Relaxed structures: GaAl2As3

Films of GaAl2As3 were cut with (010) or (100) faces. Each has the bulk's composition, and bare surfaces. Indices refer to the conventional cell of the ordered crystal (Imm2). On the cubic axes of the simpler crystal in which Al and Ga aren't told apart, (010) is of the type {110} and (100) is of the type {110}. The in-plane lattice was held at the bulk's, and all atoms relaxed.

The (010) surface of GaAl2As3 (Imm2), 12.1 Å film, relaxed in r2SCAN (VASP):
12
Lattice="4.0139 0 0 0 5.6731 0 0 0 23.0615" pbc="T T F"
As 0 4.325 6.276
Al 2.007 3.158 6.959
Ga 0 5.558 8.42
As 2.007 1.318 8.535
As 0 4.172 10.492
Al 2.007 2.743 10.562
Al 0 5.58 12.5
As 2.007 1.335 12.57
As 0 4.154 14.526
Ga 2.007 2.722 14.641
Al 0 0.321 16.103
As 2.007 1.489 16.786

The (100) surface of GaAl2As3 (Imm2), 12.1 Å film, relaxed in r2SCAN (VASP):
36
Lattice="12.035 0 0 0 5.6731 0 0 0 23.0594" pbc="T T F"
As 8.026 1.339 6.284
As 0.004 1.355 6.285
As 4.014 1.355 6.285
Ga 2.009 2.522 6.977
Al 6.027 2.511 6.976
Al 10.026 2.511 6.976
Al 0.001 0.115 8.414
Al 4.017 0.115 8.414
Ga 8.026 0.109 8.431
As 2.009 4.372 8.542
As 6.019 4.357 8.541
As 10.034 4.357 8.541
As 0 1.493 10.483
As 4.018 1.493 10.483
As 8.026 1.501 10.494
Ga 2.009 2.926 10.559
Al 6.019 2.931 10.566
Al 10.034 2.931 10.566
Al 0.001 0.094 12.493
Al 4.016 0.094 12.493
Ga 8.026 0.089 12.5
As 2.009 4.338 12.566
As 6.017 4.33 12.577
As 10.036 4.33 12.577
As 0.001 1.521 14.518
As 4.017 1.521 14.518
As 8.026 1.535 14.517
Ga 2.009 2.945 14.629
Al 6.018 2.951 14.645
Al 10.035 2.951 14.645
Al 0.009 5.348 16.084
Al 4.009 5.348 16.084
Ga 8.026 5.358 16.082
As 2.009 4.176 16.775
As 6.021 4.192 16.774
As 10.032 4.192 16.774

The (100) surface of GaAl2As3 (Imm2), 12.1 Å film, relaxed in PBEsol (GPAW):
36
Lattice="12.064 0 0 0 5.6826 0 0 0 23.0594" pbc="T T F"
As 0.001 1.346 6.259
As 4.027 1.346 6.259
As 8.046 1.333 6.254
Ga 2.014 2.512 6.995
Al 6.042 2.496 7.003
Al 10.049 2.496 7.003
Al 0.001 0.124 8.401
Al 4.027 0.124 8.401
Ga 8.046 0.118 8.416
As 2.014 4.389 8.546
As 6.031 4.373 8.547
As 10.061 4.373 8.547
As 4.03 1.499 10.472
As 8.046 1.511 10.483
As 12.062 1.499 10.472
Ga 2.014 2.935 10.563
Al 6.033 2.941 10.57
Al 10.059 2.941 10.57
Al 0.001 0.1 12.489
Al 4.027 0.1 12.489
Ga 8.046 0.093 12.496
As 6.03 4.34 12.587
As 10.062 4.34 12.587
As 2.014 4.353 12.576
As -0.001 1.532 14.513
As 4.029 1.532 14.513
As 8.046 1.548 14.514
Ga 2.014 2.96 14.644
Al 6.033 2.966 14.659
Al 10.059 2.966 14.659
Al 0.01 5.337 16.056
Al 4.017 5.337 16.056
Ga 8.046 5.353 16.064
As 2.014 4.175 16.805
As 6.033 4.187 16.801
As 10.059 4.187 16.801
